Relaxed structures: Rb4AuICl2

In Rb4AuICl2, one Cl atom in 8 (site 2 of 2) was replaced by S or Te. All runs used one cell of 32 atoms, in which the atoms and the lattice relaxed.

S substituting for Cl (site 2 of 2) in Rb4AuICl2 (P2/m), 1 in 8, spin-polarized, relaxed in HSE06:
{"group": "C2/m", "cell": {"a": 17.12, "b": 19.751, "c": 9.893, "beta": 125.28}, "sites": [["Au", "2a", 0, 0, 0], ["Au", "2b", 0, 0.5, 0], ["Au", "4g", 0, 0.2521, 0], ["Cl", "2d", 0, 0.5, 0.5], ["Cl", "4h", 0, 0.2522, 0.5], ["Cl", "8j", 0.2471, 0.3739, 0.4995], ["I", "8j", 0.2469, 0.1239, 0.9952], ["Rb", "4i", 0.2446, 0.5, 0.7263], ["Rb", "4i", 0.2476, 0, 0.7225], ["Rb", "8j", 0.007, 0.3757, 0.2702], ["Rb", "8j", 0.0132, 0.1284, 0.2741], ["Rb", "8j", 0.2435, 0.2501, 0.7261], ["S", "2c", 0, 0, 0.5]]}

S substituting for Cl (site 2 of 2) in Rb4AuICl2 (P2/m), 1 in 8, spin-polarized, relaxed in PBEsol:
{"group": "C2/m", "cell": {"a": 16.692, "b": 19.28, "c": 9.664, "beta": 125.13}, "sites": [["Au", "2a", 0, 0, 0], ["Au", "2b", 0, 0.5, 0], ["Au", "4g", 0, 0.2519, 0], ["Cl", "2d", 0, 0.5, 0.5], ["Cl", "4h", 0, 0.2521, 0.5], ["Cl", "8j", 0.2466, 0.3739, 0.4986], ["I", "8j", 0.2463, 0.1237, 0.995], ["Rb", "4i", 0.2451, 0.5, 0.7252], ["Rb", "4i", 0.2474, 0, 0.7222], ["Rb", "8j", 0.007, 0.3755, 0.268], ["Rb", "8j", 0.0135, 0.1279, 0.2734], ["Rb", "8j", 0.2445, 0.2499, 0.7264], ["S", "2c", 0, 0, 0.5]]}

S substituting for Cl (site 2 of 2) in Rb4AuICl2 (P2/m), 1 in 8, spin-polarized, relaxed in r2SCAN:
{"group": "C2/m", "cell": {"a": 16.903, "b": 19.566, "c": 9.771, "beta": 125.12}, "sites": [["Au", "2a", 0, 0, 0], ["Au", "2b", 0, 0.5, 0], ["Au", "4g", 0, 0.2523, 0], ["Cl", "2d", 0, 0.5, 0.5], ["Cl", "4h", 0, 0.252, 0.5], ["Cl", "8j", 0.2467, 0.3738, 0.9945], ["I", "8j", 0.2465, 0.1236, 0.4979], ["Rb", "4i", 0.2453, 0.5, 0.7656], ["Rb", "4i", 0.2486, 0, 0.7746], ["Rb", "8j", 0.0072, 0.3757, 0.7459], ["Rb", "8j", 0.0137, 0.1284, 0.7552], ["Rb", "8j", 0.2442, 0.2498, 0.7625], ["S", "2c", 0, 0, 0.5]]}

Te substituting for Cl (site 2 of 2) in Rb4AuICl2 (P2/m), 1 in 8, spin-polarized, relaxed in HSE06:
{"group": "C2/m", "cell": {"a": 17.183, "b": 19.896, "c": 9.93, "beta": 125.04}, "sites": [["Au", "2a", 0, 0, 0], ["Au", "2b", 0, 0.5, 0], ["Au", "4g", 0, 0.2588, 0], ["Cl", "2d", 0, 0.5, 0.5], ["Cl", "4h", 0, 0.2542, 0.5], ["Cl", "8j", 0.2451, 0.3727, 0.9898], ["I", "8j", 0.246, 0.1238, 0.4962], ["Rb", "4i", 0.2425, 0.5, 0.2147], ["Rb", "4i", 0.2465, 0.5, 0.7651], ["Rb", "8j", 0.006, 0.377, 0.739], ["Rb", "8j", 0.0147, 0.1355, 0.7647], ["Rb", "8j", 0.2418, 0.2487, 0.7581], ["Te", "2c", 0, 0, 0.5]]}

Te substituting for Cl (site 2 of 2) in Rb4AuICl2 (P2/m), 1 in 8, spin-polarized, relaxed in PBEsol:
{"group": "C2/m", "cell": {"a": 16.771, "b": 19.427, "c": 9.693, "beta": 125.05}, "sites": [["Au", "2a", 0, 0, 0], ["Au", "2b", 0, 0.5, 0], ["Au", "4g", 0, 0.2595, 0], ["Cl", "2d", 0, 0.5, 0.5], ["Cl", "4h", 0, 0.2542, 0.5], ["Cl", "8j", 0.2443, 0.3725, 0.9892], ["I", "8j", 0.2442, 0.1229, 0.4948], ["Rb", "4i", 0.2415, 0.5, 0.2126], ["Rb", "4i", 0.2475, 0.5, 0.7682], ["Rb", "8j", 0.0052, 0.3771, 0.7404], ["Rb", "8j", 0.0159, 0.1356, 0.768], ["Rb", "8j", 0.2426, 0.2485, 0.759], ["Te", "2c", 0, 0, 0.5]]}

Te substituting for Cl (site 2 of 2) in Rb4AuICl2 (P2/m), 1 in 8, spin-polarized, relaxed in r2SCAN:
{"group": "C2/m", "cell": {"a": 16.968, "b": 19.691, "c": 9.814, "beta": 124.93}, "sites": [["Au", "2a", 0, 0, 0], ["Au", "2b", 0, 0.5, 0], ["Au", "4g", 0, 0.2598, 0], ["Cl", "2d", 0, 0.5, 0.5], ["Cl", "4h", 0, 0.254, 0.5], ["Cl", "8j", 0.2445, 0.3726, 0.9897], ["I", "8j", 0.245, 0.1232, 0.4949], ["Rb", "4i", 0.2411, 0.5, 0.2125], ["Rb", "4i", 0.2474, 0.5, 0.7686], ["Rb", "8j", 0.0058, 0.3772, 0.7407], ["Rb", "8j", 0.0155, 0.1357, 0.7686], ["Rb", "8j", 0.2424, 0.2484, 0.7594], ["Te", "2c", 0, 0, 0.5]]}
